Li4CaCdSn2 (R-3m)

This crystal was derived from Li4CaCdGe2 (R-3m; itself made from Li2CaGe by substitution) by replacing Ge by Sn.

We optimised the atoms and lattice with plane-wave PBE in GPAW, keeping the symmetry. For comparison we relaxed it with the machine-learned potential SevenNet-0.

Computing times, on virtual CPUs of a shared server
Method | k-points | One run
PBE (GPAW) | 10×10×10 | 5.8 min on 8 CPUs
r2SCAN+rVV10 (VASP) | 10×10×10 | not given
SevenNet-0 | n/a | under 1 s on 1 CPU
One run is the wall time to compute the 8-atom cell from scratch, at fixed geometry with those k-points, plus any analysis of its bands, orbitals and charges, which differs between methods.

The density of states is a broadened average over interpolated bands, and can be 20% or more from the value at the Fermi level itself.

Property | Method and value
Formation energy (eV/atom) | PBE gives −0.390, SevenNet-0 gives −0.418
Volume per atom (Å³) | PBE gives 20.56, SevenNet-0 gives 20.55
Density of states at E_F (states/eV per atom) | PBE gives 0.27
Highest phonon at Γ (cm⁻¹) | SevenNet-0 gives 313

It has no band gap in PBE.

At 0 K, local-orbital PBEsol in the program SIESTA finds no imaginary vibration at the zone centre, though SevenNet-0 finds it unstable, with imaginary vibration at the zone centre (down to 32i cm⁻¹).

The crystal is trigonal (R-3m). Its primitive cell in fractional coordinates:
a, b, c = 4.84, 4.84, 8.575 Å; α, β, γ = 90°, 106.39°, 120°
Li 0.7752 0.3876 0.1628
Li 0.2248 0.6124 0.8372
Li 0.7369 0.8685 0.6054
Li 0.2631 0.1315 0.3946
Ca 0 0 0
Sn 0.5087 0.2543 0.763
Sn 0.4913 0.7457 0.237
Cd 0 0.5 0.5